Relaxed structures: Ga3AlP2As2

In Ga3AlP2As2, every As atom was replaced by N or Sb. Each began in the structure of Ga3AlP2As2, and the atoms and the lattice relaxed within its symmetry.

Ga3AlP2N2 (P3m1), relaxed in PBEsol (Quantum ESPRESSO):
{"group": "P3m1", "cell": {"a": 3.508, "c": 11.656}, "sites": [["Al", "1b", "1/3", "2/3", 0.9989], ["Ga", "1b", "1/3", "2/3", 0.4985], ["Ga", "1c", "2/3", "1/3", 0.2853], ["Ga", "1c", "2/3", "1/3", 0.7122], ["N", "1b", "1/3", "2/3", 0.3317], ["N", "1c", "2/3", "1/3", 0.5442], ["P", "1b", "1/3", "2/3", 0.7974], ["P", "1c", "2/3", "1/3", 0.0837]]}

Ga3AlP2Sb2 (P3m1), held on the lattice of Ga3AlP2As2, relaxed in PBEsol (Quantum ESPRESSO):
{"group": "P3m1", "cell": {"a": 3.919, "c": 12.895}, "sites": [["Al", "1b", "1/3", "2/3", 0.0009], ["Ga", "1b", "1/3", "2/3", 0.4987], ["Ga", "1c", "2/3", "1/3", 0.2252], ["Ga", "1c", "2/3", "1/3", 0.7741], ["P", "1b", "1/3", "2/3", 0.8223], ["P", "1c", "2/3", "1/3", 0.049], ["Sb", "1b", "1/3", "2/3", 0.3048], ["Sb", "1c", "2/3", "1/3", 0.577]]}
